Magnetic moments of CsCoFeF6 (C2/c)

The starting structure is Materials Project mp-1226043.

VASP relaxed the atoms and the lattice in PBE+U, with PBE PAW potentials (F, Fe_pv, Co, Cs_sv), a 520 eV cutoff, Gaussian smearing of 0.05 eV, U = 5.3 eV on Fe d, U = 3.32 eV on Co d and 4×4×4 k-points along the computed cell's own vectors. r2SCAN was run once at that geometry, with no U, from the same starting spins. The spins are collinear and spin–orbit coupling is left out, so no moment has an orbital part. An atom's moment is the part within a sphere round it, so the atoms' moments needn't add up to the cell's. In a test, such moments on V to Ni lay typically 0.2 to 0.4 μB from measured ordered moments. In a test, a search of spin orders like the one below ended with antiparallel spins for three in four known antiferromagnets, and with parallel ones for seven in eight ferromagnets.

Computing times, on virtual CPUs of a shared Intel Xeon server
Method | k-points | Work | Runs | Total CPU time
PBE+U (VASP) | 4×4×4 | 1 cell of 18 atoms, relaxed | 20 | 42 h
r2SCAN (VASP) | 4×4×4 | 1 cell of 18 atoms, fixed geometry | 1 | 30 h
A total includes any relaxation, mostly from another method's geometry, and further runs for band edges, spin states, other properties or references, whose cells and meshes can differ.

The relaxed crystal lies within 0.1 Å of the higher symmetry Imma. In a test of crystals so near a higher symmetry, about one in twenty had stopped over 1 meV per atom short of its minimum. The PBE+U formation energy is against the pure elements, each relaxed by the same method but with no U on Fe or Co. It includes the fitted corrections of Wang et al. (2021) that the Materials Project uses: −0.462 eV for each F, −2.256 eV for each Fe and −1.638 eV for each Co. In a test on known compounds, such values lay typically 0.05 eV per atom from measured enthalpies, and over 0.18 in one case of ten. It doesn't show whether the crystal is stable against other compounds.

The crystal is monoclinic (C2/c). Its 18-atom cell in JSON:
{"lattice_angstrom": [[-3.7175, 3.766, 5.3196], [3.7175, -3.766, 5.3196], [3.706, 3.7547, -5.3196]], "species": ["F", "F", "F", "F", "F", "F", "F", "F", "F", "F", "F", "F", "Fe", "Fe", "Co", "Co", "Cs", "Cs"], "fractional": [[0.3109, 0.0609, 0.25], [0.9279, 0.6779, 0.25], [0.3295, 0.6893, 0.2592], [0.93, 0.0703, 0.2408], [0.3257, 0.0616, 0.634], [0.9276, 0.6917, 0.866], [0.6891, 0.9391, 0.75], [0.0721, 0.3221, 0.75], [0.6705, 0.3107, 0.7408], [0.07, 0.9297, 0.7592], [0.6743, 0.9384, 0.366], [0.0724, 0.3083, 0.134], [0.0, 0.0, 0.0], [0.5, 0.0, 0.5], [0.0, 0.0, 0.5], [0.0, 0.5, 0.0], [0.3661, 0.6161, 0.75], [0.6339, 0.3839, 0.25]]}

Spin moments in μB, in the same order of atoms:
PBE+U: 0.00 0.00 −0.10 0.10 −0.06 0.06 0.00 0.00 −0.10 0.10 −0.06 0.06 4.41 −4.41 2.79 −2.79 0.00 0.00
r2SCAN: 0.00 0.00 −0.13 0.13 −0.07 0.07 0.00 0.00 −0.13 0.13 −0.07 0.07 4.25 −4.25 2.77 −2.77 0.00 0.00

Net spin moment of the 18-atom cell: PBE+U gives 0.00 μB, r2SCAN gives 0.00 μB
Formation energy: PBE+U gives −2.717 eV/atom
Volume: PBE+U gives 16.50 Å³ per atom

In PBE+U the state given has antiparallel spins that cancel, and a gap at the computed k-points. Its spins started with sizes of 5 μB on Fe and 4 μB on Co. The crystal was first relaxed from a start with parallel spins, and two other patterns of signs were then tried at that geometry. The lower lay 35 meV per atom of Co or Fe below the first state, so it was relaxed in its turn and is the one given. The first had parallel spins, with a net moment of 16.00 μB for this cell. An order that wasn't tried may lie lower. The same was done from low starting moments on Co, which ended 133 meV per atom higher, with up to 1.0 μB on Co. The relaxation kept the symmetry of the atoms and their starting spins. Any distortions of under 0.02 Å were then averaged out. The crystal started in the space group Imma and ended in C2/c. That change may belong to this one state at 0 K, and need not be seen in a sample.